Relaxed structures: Cd3ZnTe4

One point defect at a time was put into Cd3ZnTe4: Te vacancy (site 1 of 4); Te vacancy (site 4 of 4); Cu interstitial. The perfect cell has 32 atoms. Its lattice was held, and the atoms relaxed.

Cd3ZnTe4 (Pmc21), relaxed in r2SCAN:
{"group": "Pmc2_1", "cell": {"a": 4.54, "b": 15.8, "c": 7.471}, "sites": [["Cd", "2a", 0, 0.3288, 0.499], ["Cd", "2b", 0.5, 0.0799, 0.5018], ["Cd", "2b", 0.5, 0.411, 0.0023], ["Te", "2a", 0, 0.1628, 0.3561], ["Te", "2a", 0, 0.3221, 0.8784], ["Te", "2b", 0.5, 0.091, 0.8831], ["Te", "2b", 0.5, 0.4191, 0.3798], ["Zn", "2a", 0, 0.1647, 0.9995]]}

A neutral Te vacancy (site 1 of 4) in Cd3ZnTe4 (Pmc21), 32-atom cell, relaxed in r2SCAN:
31
Lattice="-4.5402 0 -7.4707 4.5402 0 -7.4707 0 -15.7998 0" pbc="T T T"
Te 0 -10.727 -14.001
Te 0 -2.567 -13.91
Cd -1.747 -14.173 -11.192
Cd 1.747 -14.173 -11.192
Cd -2.244 -6.602 -11.203
Cd 2.244 -6.602 -11.203
Zn 0 -2.554 -11.213
Cd 0 -11.503 -11.146
Te -2.071 -9.387 -10.369
Te 2.071 -9.387 -10.369
Te -2.197 -1.214 -10.389
Te 2.197 -1.214 -10.389
Te 0 -5.076 -10.311
Cd -2.304 -9.338 -7.562
Cd 2.304 -9.338 -7.562
Cd 0 -5.224 -7.462
Cd -2.254 -1.266 -7.528
Cd 2.254 -1.266 -7.528
Zn 0 -13.175 -6.704
Te -2.348 -14.337 -6.625
Te 2.348 -14.337 -6.625
Te -2.279 -6.658 -6.584
Te 2.279 -6.658 -6.584
Te 0 -10.617 -6.486
Te 0 -2.568 -6.404
Zn 0 -2.442 -3.73
Cd 0 -10.542 -3.587
Te 0 -13.295 -2.85
Te 0 -5.06 -2.884
Zn 0 -13.058 -0.235
Cd 0 -5.211 -0.039

A neutral Te vacancy (site 1 of 4) in Cd3ZnTe4 (Pmc21), 32-atom cell, relaxed in PBEsol:
31
Lattice="-4.4989 0 -7.3956 4.4989 0 -7.3956 0 -15.6313 0" pbc="T T T"
Te 0 -10.611 -13.86
Te 0 -2.543 -13.773
Cd -1.716 -14.011 -11.084
Cd 1.716 -14.011 -11.084
Cd -2.224 -6.538 -11.088
Cd 2.224 -6.538 -11.088
Zn 0 -2.526 -11.097
Cd 0 -11.389 -11.041
Te -2.037 -9.299 -10.269
Te 2.037 -9.299 -10.269
Te -2.173 -1.187 -10.283
Te 2.173 -1.187 -10.283
Te 0 -5.03 -10.204
Cd -2.28 -9.239 -7.488
Cd 2.28 -9.239 -7.488
Cd 0 -5.17 -7.383
Cd -2.233 -1.251 -7.45
Cd 2.233 -1.251 -7.45
Te -2.341 -14.185 -6.556
Te 2.341 -14.185 -6.556
Zn 0 -13.033 -6.623
Te -2.259 -6.588 -6.516
Te 2.259 -6.588 -6.516
Te 0 -10.486 -6.404
Te 0 -2.541 -6.34
Zn 0 -2.402 -3.683
Cd 0 -10.43 -3.538
Te 0 -5.01 -2.859
Te 0 -13.167 -2.85
Zn 0 -12.922 -0.251
Cd 0 -5.158 -0.042

A neutral Te vacancy (site 4 of 4) in Cd3ZnTe4 (Pmc21), 32-atom cell, relaxed in r2SCAN:
31
Lattice="-4.5402 0 -7.4707 4.5402 0 -7.4707 0 -15.7998 0" pbc="T T T"
Cd 0 -5.193 -14.833
Te 0 -2.554 -13.798
Cd 0 -9.996 -12.599
Cd -2.145 -14.51 -11.152
Cd 2.145 -14.51 -11.152
Zn 0 -2.64 -11.123
Cd -2.311 -6.613 -11.025
Cd 2.311 -6.613 -11.025
Te 0 -12.931 -10.311
Te -2.261 -1.425 -10.29
Te 2.261 -1.425 -10.29
Te -2.127 -9.311 -10.249
Te 2.127 -9.311 -10.249
Te 0 -5.136 -10.23
Zn 0 -13.123 -7.687
Cd -2.331 -9.297 -7.381
Cd 2.331 -9.297 -7.381
Cd 0 -5.247 -7.404
Cd -2.254 -1.272 -7.436
Cd 2.254 -1.272 -7.436
Te -2.238 -14.33 -6.597
Te 2.238 -14.33 -6.597
Te 0 -10.726 -6.482
Te -2.283 -6.626 -6.427
Te 2.283 -6.626 -6.427
Te 0 -2.6 -6.339
Zn 0 -2.597 -3.67
Cd 0 -10.457 -3.62
Te 0 -13.242 -2.749
Te 0 -5.084 -2.726
Zn 0 -13.796 -0.232

A neutral Te vacancy (site 4 of 4) in Cd3ZnTe4 (Pmc21), 32-atom cell, relaxed in PBEsol:
31
Lattice="-4.4989 0 -7.3956 4.4989 0 -7.3956 0 -15.6313 0" pbc="T T T"
Cd 0 -5.136 -14.685
Te 0 -2.522 -13.666
Cd 0 -9.924 -12.409
Cd -2.121 -14.34 -11.059
Cd 2.121 -14.34 -11.059
Zn 0 -2.61 -11.011
Cd -2.286 -6.556 -10.903
Cd 2.286 -6.556 -10.903
Te 0 -12.737 -10.252
Te -2.24 -1.396 -10.196
Te 2.24 -1.396 -10.196
Te -2.093 -9.231 -10.129
Te 2.093 -9.231 -10.129
Te 0 -5.088 -10.121
Zn 0 -12.97 -7.634
Cd -2.234 -1.255 -7.369
Cd 2.234 -1.255 -7.369
Cd -2.337 -9.214 -7.272
Cd 2.337 -9.214 -7.272
Cd 0 -5.212 -7.322
Te -2.205 -14.172 -6.543
Te 2.205 -14.172 -6.543
Te 0 -10.607 -6.41
Te -2.271 -6.56 -6.35
Te 2.271 -6.56 -6.35
Te 0 -2.579 -6.29
Cd 0 -10.341 -3.579
Zn 0 -2.564 -3.642
Te 0 -13.098 -2.746
Te 0 -5.035 -2.701
Zn 0 -13.638 -0.237

A neutral Cu interstitial in Cd3ZnTe4 (Pmc21), 32-atom cell, relaxed in r2SCAN:
33
Lattice="-4.5402 0 -7.4707 4.5402 0 -7.4707 0 -15.7998 0" pbc="T T T"
Zn 0 -13.228 -14.888
Cd 0 -5.171 -14.858
Te 0 -10.718 -14.018
Te 0 -2.553 -13.83
Cd -2.261 -14.56 -11.184
Cd 2.261 -14.56 -11.184
Cd 0 -10.646 -11.193
Zn 0 -2.54 -11.175
Cu 0 -7.797 -10.288
Te -2.273 -1.446 -10.288
Te 2.273 -1.446 -10.288
Te -2.27 -9.156 -10.243
Te 2.27 -9.156 -10.243
Te 0 -5.092 -10.238
Te 0 -13.237 -10.093
Zn 0 -13.221 -7.429
Cd -2.253 -9.31 -7.405
Cd 2.253 -9.31 -7.405
Cd 0 -5.188 -7.391
Cd -2.267 -1.252 -7.444
Cd 2.267 -1.252 -7.444
Te -2.267 -14.363 -6.553
Te 2.267 -14.363 -6.553
Te 0 -10.737 -6.528
Te -2.274 -6.618 -6.54
Te 2.274 -6.618 -6.54
Te 0 -2.565 -6.361
Cd 0 -10.702 -3.685
Cd -2.212 -6.443 -3.746
Cd 2.212 -6.443 -3.746
Zn 0 -2.57 -3.703
Te 0 -5.053 -2.758
Te 0 -13.305 -2.606

A neutral Cu interstitial in Cd3ZnTe4 (Pmc21), 32-atom cell, relaxed in PBEsol:
33
Lattice="-4.4989 0 -7.3956 4.4989 0 -7.3956 0 -15.6313 0" pbc="T T T"
Zn 0 -13.084 -14.734
Cd 0 -5.118 -14.707
Te 0 -10.598 -13.867
Te 0 -2.523 -13.697
Cd -2.233 -14.4 -11.074
Cd 2.233 -14.4 -11.074
Cd 0 -10.502 -11.069
Zn 0 -2.516 -11.064
Cu 0 -7.73 -10.213
Te -2.251 -1.428 -10.185
Te 2.251 -1.428 -10.185
Te -2.273 -9.062 -10.132
Te 2.273 -9.062 -10.132
Te 0 -5.042 -10.131
Te 0 -13.08 -10
Zn 0 -13.084 -7.358
Cd -2.246 -1.24 -7.372
Cd 2.246 -1.24 -7.372
Cd -2.236 -9.205 -7.324
Cd 2.236 -9.205 -7.324
Cd 0 -5.141 -7.315
Te -2.246 -14.211 -6.489
Te 2.246 -14.211 -6.489
Te 0 -10.619 -6.468
Te -2.255 -6.544 -6.469
Te 2.255 -6.544 -6.469
Te 0 -2.539 -6.305
Cd 0 -10.606 -3.661
Cd -2.193 -6.381 -3.699
Cd 2.193 -6.381 -3.699
Zn 0 -2.54 -3.669
Te 0 -5 -2.726
Te 0 -13.173 -2.582
